Relaxed structures: Na3AsS4

Films of Na3AsS4 with (001) faces were cut to different thicknesses. Each has the bulk's composition, and bare surfaces. Indices refer to the conventional cell of the ordered crystal (P-421c). The in-plane lattice was held at the bulk's, and all atoms relaxed.

The (001) surface of Na3AsS4 (P-421c), 7.2 Å film, relaxed in PBE (GPAW):
16
Lattice="7.0975 0 0 0 7.0975 0 0 0 19.1275" pbc="T T F"
S 5.776 1.321 6.266
S 1.322 5.776 6.266
As 0 0 7.4
Na 3.549 0 7.449
Na 0 3.549 7.447
Na 3.549 3.549 8.334
S 1.296 1.297 8.699
S 5.801 5.801 8.699
S 4.845 2.252 10.429
S 2.252 4.846 10.429
Na 0 0 10.793
Na 3.549 0 11.68
Na 0 3.549 11.678
As 3.549 3.549 11.728
S 2.227 2.228 12.862
S 4.87 4.87 12.862

The (001) surface of Na3AsS4 (P-421c), 10.8 Å film, relaxed in PBE (GPAW):
24
Lattice="7.0975 0 0 0 7.0975 0 0 0 22.7341" pbc="T T F"
S 5.698 1.213 6.426
S 1.4 5.884 6.426
Na 0 3.549 7.275
As 0 0 7.6
Na 3.549 0 8.007
Na 3.549 3.549 8.013
S 1.196 1.384 8.884
S 5.901 5.713 8.884
S 4.717 2.146 10.126
S 2.381 4.951 10.126
Na 0 3.549 10.871
Na 0 0 11.367
As 3.549 3.549 11.367
Na 3.549 0 11.863
S 2.146 2.381 12.608
S 4.951 4.717 12.608
S 5.713 1.196 13.85
S 1.384 5.901 13.85
Na 0 3.549 14.727
Na 3.549 3.549 14.721
As 0 0 15.134
Na 3.549 0 15.46
S 1.213 1.4 16.308
S 5.884 5.698 16.308

The (001) surface of Na3AsS4 (P-421c), 14.4 Å film, relaxed in PBE (GPAW):
32
Lattice="7.0975 0 0 0 7.0975 0 0 0 26.3406" pbc="T T F"
S 5.692 1.212 6.42
S 1.405 5.885 6.42
Na 0 3.549 7.246
As 0 0 7.587
Na 3.549 0 8.005
Na 3.549 3.549 8.051
S 1.196 1.39 8.868
S 5.901 5.707 8.868
S 4.705 2.156 10.16
S 2.393 4.942 10.16
Na 0 3.549 10.86
Na 0 0 11.268
As 3.549 3.549 11.433
Na 3.549 0 11.845
S 2.157 2.383 12.671
S 4.941 4.714 12.671
S 5.705 1.165 13.669
S 1.392 5.932 13.669
Na 0 3.549 14.495
As 0 0 14.908
Na 3.549 3.549 15.073
Na 3.549 0 15.481
S 1.156 1.393 16.18
S 5.942 5.705 16.18
S 4.745 2.159 17.473
S 2.353 4.939 17.473
Na 0 0 18.29
Na 0 3.549 18.335
As 3.549 3.549 18.754
Na 3.549 0 19.094
S 2.144 2.337 19.921
S 4.954 4.761 19.921

The (001) surface of Na3AsS4 (P-421c), 18.0 Å film, relaxed in PBE (GPAW):
40
Lattice="7.0975 0 0 0 7.0975 0 0 0 29.9472" pbc="T T F"
S 5.691 1.21 6.421
S 1.406 5.887 6.421
Na 0 3.549 7.237
As 0 0 7.588
Na 3.549 0 8.011
Na 3.549 3.549 8.048
S 1.195 1.391 8.869
S 5.903 5.706 8.869
S 4.703 2.15 10.158
S 2.394 4.947 10.158
Na 0 3.549 10.836
Na 0 0 11.299
As 3.549 3.549 11.423
Na 3.549 0 11.854
S 2.148 2.383 12.655
S 4.949 4.715 12.655
S 5.715 1.15 13.701
S 1.383 5.947 13.701
Na 0 3.549 14.483
As 0 0 14.974
Na 3.549 3.549 14.974
Na 3.549 0 15.464
S 1.15 1.383 16.246
S 5.947 5.715 16.246
S 4.715 2.148 17.293
S 2.383 4.949 17.293
Na 0 3.549 18.093
As 3.549 3.549 18.524
Na 0 0 18.649
Na 3.549 0 19.112
S 2.15 2.394 19.789
S 4.947 4.703 19.789
S 5.706 1.195 21.079
S 1.391 5.903 21.079
Na 0 3.549 21.936
Na 3.549 3.549 21.899
As 0 0 22.359
Na 3.549 0 22.711
S 1.21 1.406 23.527
S 5.887 5.691 23.527
